Relaxed structures: PtNiAgAl3

In PtNiAgAl3, a fraction x of the Ag atoms was replaced by Ir. Every composition used one cell of 12 atoms with 2 of these sites, and the atoms and the lattice relaxed.

PtNiAgAl3 (P4mm), relaxed in r2SCAN:
{"group": "P4mm", "cell": {"a": 2.95, "c": 9.727}, "sites": [["Ag", "1b", 0.5, 0.5, 0.99], ["Al", "1a", 0, 0, 0.1844], ["Al", "1a", 0, 0, 0.5165], ["Al", "1a", 0, 0, 0.7987], ["Ni", "1b", 0.5, 0.5, 0.662], ["Pt", "1b", 0.5, 0.5, 0.3485]]}

PtNiAgAl3 (P4mm), relaxed in PBEsol:
{"group": "P4mm", "cell": {"a": 2.947, "c": 9.665}, "sites": [["Ag", "1b", 0.5, 0.5, 0.9901], ["Al", "1a", 0, 0, 0.1826], ["Al", "1a", 0, 0, 0.5164], ["Al", "1a", 0, 0, 0.8005], ["Ni", "1b", 0.5, 0.5, 0.6625], ["Pt", "1b", 0.5, 0.5, 0.348]]}

PtNiAgAl3 (P4mm), relaxed in HSE06:
{"group": "P4mm", "cell": {"a": 2.956, "c": 9.741}, "sites": [["Ag", "1b", 0.5, 0.5, 0.9904], ["Al", "1a", 0, 0, 0.1863], ["Al", "1a", 0, 0, 0.5159], ["Al", "1a", 0, 0, 0.797], ["Ni", "1b", 0.5, 0.5, 0.662], ["Pt", "1b", 0.5, 0.5, 0.3484]]}

PtNiAgAl3 (P4mm), relaxed in HISS+SOC:
{"group": "P4mm", "cell": {"a": 2.942, "c": 9.744}, "sites": [["Ag", "1a", 0, 0, 0.99], ["Al", "1b", 0.5, 0.5, 0.1868], ["Al", "1b", 0.5, 0.5, 0.5164], ["Al", "1b", 0.5, 0.5, 0.7961], ["Ni", "1a", 0, 0, 0.6618], ["Pt", "1a", 0, 0, 0.3488]]}

Pt2Ni2AgIrAl6 (I4mm), relaxed in PBEsol:
{"group": "I4mm", "cell": {"a": 4.255, "c": 17.94}, "sites": [["Ag", "2a", 0, 0, 0.4942], ["Al", "4b", 0, 0.5, 0.0842], ["Al", "4b", 0, 0.5, 0.2577], ["Al", "4b", 0, 0.5, 0.4079], ["Ir", "2a", 0, 0, 0.9994], ["Ni", "2a", 0, 0, 0.3292], ["Ni", "2a", 0, 0, 0.8362], ["Pt", "2a", 0, 0, 0.1682], ["Pt", "2a", 0, 0, 0.6733]]}

Pt2Ni2AgIrAl6 (I4mm), relaxed in HSE06:
{"group": "I4mm", "cell": {"a": 4.266, "c": 17.948}, "sites": [["Ag", "2a", 0, 0, 0.4944], ["Al", "4b", 0, 0.5, 0.0844], ["Al", "4b", 0, 0.5, 0.2576], ["Al", "4b", 0, 0.5, 0.4076], ["Ir", "2a", 0, 0, 0.0004], ["Ni", "2a", 0, 0, 0.3276], ["Ni", "2a", 0, 0, 0.8377], ["Pt", "2a", 0, 0, 0.1666], ["Pt", "2a", 0, 0, 0.6741]]}

Pt2Ni2AgIrAl6 (I4mm), relaxed in HISS+SOC:
{"group": "I4mm", "cell": {"a": 4.25, "c": 17.893}, "sites": [["Ag", "2a", 0, 0, 0.4945], ["Al", "4b", 0, 0.5, 0.0844], ["Al", "4b", 0, 0.5, 0.2576], ["Al", "4b", 0, 0.5, 0.4075], ["Ir", "2a", 0, 0, 0.0005], ["Ni", "2a", 0, 0, 0.3271], ["Ni", "2a", 0, 0, 0.838], ["Pt", "2a", 0, 0, 0.166], ["Pt", "2a", 0, 0, 0.6748]]}

PtNiIrAl3 (P4mm), relaxed in HISS+SOC:
{"group": "P4mm", "cell": {"a": 2.914, "c": 9.2}, "sites": [["Al", "1a", 0, 0, 0.1583], ["Al", "1a", 0, 0, 0.5187], ["Al", "1a", 0, 0, 0.8228], ["Ir", "1b", 0.5, 0.5, 0.994], ["Ni", "1b", 0.5, 0.5, 0.6724], ["Pt", "1b", 0.5, 0.5, 0.3338]]}
